Relaxed structures: In2GaTe2Se

A uniaxial stress strained In2GaTe2Se along [010]. Positive strain is tensile. Indices refer to the conventional cell of the ordered crystal (Immm). The atoms and the rest of the lattice relaxed, so that the only stress is the imposed one.

In2GaTe2Se (Immm), unstable to distortion according to a learned potential, relaxed in PBEsol (VASP):
{"group": "Immm", "cell": {"a": 4.166, "b": 6.029, "c": 12.537}, "sites": [["Ga", "2a", 0, 0, 0], ["In", "4i", 0, 0, 0.3426], ["Se", "2d", 0, 0.5, 0], ["Te", "4j", 0, 0.5, 0.3373]]}

In2GaTe2Se (Immm), -3% uniaxial strain along [010], relaxed in r2SCAN (VASP):
{"group": "Immm", "cell": {"a": 4.226, "b": 5.925, "c": 12.769}, "sites": [["Ga", "2a", 0, 0, 0], ["In", "4i", 0, 0, 0.3436], ["Se", "2d", 0, 0.5, 0], ["Te", "4j", 0, 0.5, 0.3368]]}

In2GaTe2Se (Immm), -3% uniaxial strain along [010], relaxed in PBEsol (VASP):
{"group": "Immm", "cell": {"a": 4.184, "b": 5.848, "c": 12.645}, "sites": [["Ga", "2a", 0, 0, 0], ["In", "4i", 0, 0, 0.3435], ["Se", "2d", 0, 0.5, 0], ["Te", "4j", 0, 0.5, 0.3374]]}

In2GaTe2Se (Immm), -1.5% uniaxial strain along [010], relaxed in r2SCAN (VASP):
{"group": "Immm", "cell": {"a": 4.217, "b": 6.017, "c": 12.707}, "sites": [["Ga", "2a", 0, 0, 0], ["In", "4i", 0, 0, 0.3431], ["Se", "2d", 0, 0.5, 0], ["Te", "4j", 0, 0.5, 0.3366]]}

In2GaTe2Se (Immm), -1.5% uniaxial strain along [010], relaxed in PBEsol (VASP):
{"group": "Immm", "cell": {"a": 4.171, "b": 5.939, "c": 12.596}, "sites": [["Ga", "2a", 0, 0, 0], ["In", "4i", 0, 0, 0.343], ["Se", "2d", 0, 0.5, 0], ["Te", "4j", 0, 0.5, 0.3374]]}

In2GaTe2Se (Immm), +1.5% uniaxial strain along [010], relaxed in r2SCAN (VASP):
{"group": "Immm", "cell": {"a": 4.205, "b": 6.2, "c": 12.571}, "sites": [["Ga", "2a", 0, 0, 0], ["In", "4i", 0, 0, 0.3423], ["Se", "2d", 0, 0.5, 0], ["Te", "4j", 0, 0.5, 0.3363]]}

In2GaTe2Se (Immm), +1.5% uniaxial strain along [010], relaxed in PBEsol (VASP):
{"group": "Immm", "cell": {"a": 4.162, "b": 6.12, "c": 12.474}, "sites": [["Ga", "2a", 0, 0, 0], ["In", "4i", 0, 0, 0.3423], ["Se", "2d", 0, 0.5, 0], ["Te", "4j", 0, 0.5, 0.3373]]}

In2GaTe2Se (Immm), +3% uniaxial strain along [010], relaxed in r2SCAN (VASP):
{"group": "Immm", "cell": {"a": 4.192, "b": 6.291, "c": 12.534}, "sites": [["Ga", "2a", 0, 0, 0], ["In", "4i", 0, 0, 0.342], ["Se", "2d", 0, 0.5, 0], ["Te", "4j", 0, 0.5, 0.3364]]}

In2GaTe2Se (Immm), +3% uniaxial strain along [010], relaxed in PBEsol (VASP):
{"group": "Immm", "cell": {"a": 4.152, "b": 6.21, "c": 12.431}, "sites": [["Ga", "2a", 0, 0, 0], ["In", "4i", 0, 0, 0.342], ["Se", "2d", 0, 0.5, 0], ["Te", "4j", 0, 0.5, 0.3374]]}

In2GaTe2Se (Immm), +3% uniaxial strain along [010], other dimensions held, relaxed in r2SCAN (VASP):
{"group": "Immm", "cell": {"a": 4.213, "b": 6.291, "c": 12.63}, "sites": [["Ga", "2a", 0, 0, 0], ["In", "4i", 0, 0, 0.3422], ["Se", "2d", 0, 0.5, 0], ["Te", "4j", 0, 0.5, 0.3361]]}

In2GaTe2Se (Immm), +3% uniaxial strain along [010], other dimensions held, relaxed in PBEsol (VASP):
{"group": "Immm", "cell": {"a": 4.166, "b": 6.21, "c": 12.537}, "sites": [["Ga", "2a", 0, 0, 0], ["In", "4i", 0, 0, 0.3423], ["Se", "2d", 0, 0.5, 0], ["Te", "4j", 0, 0.5, 0.3372]]}
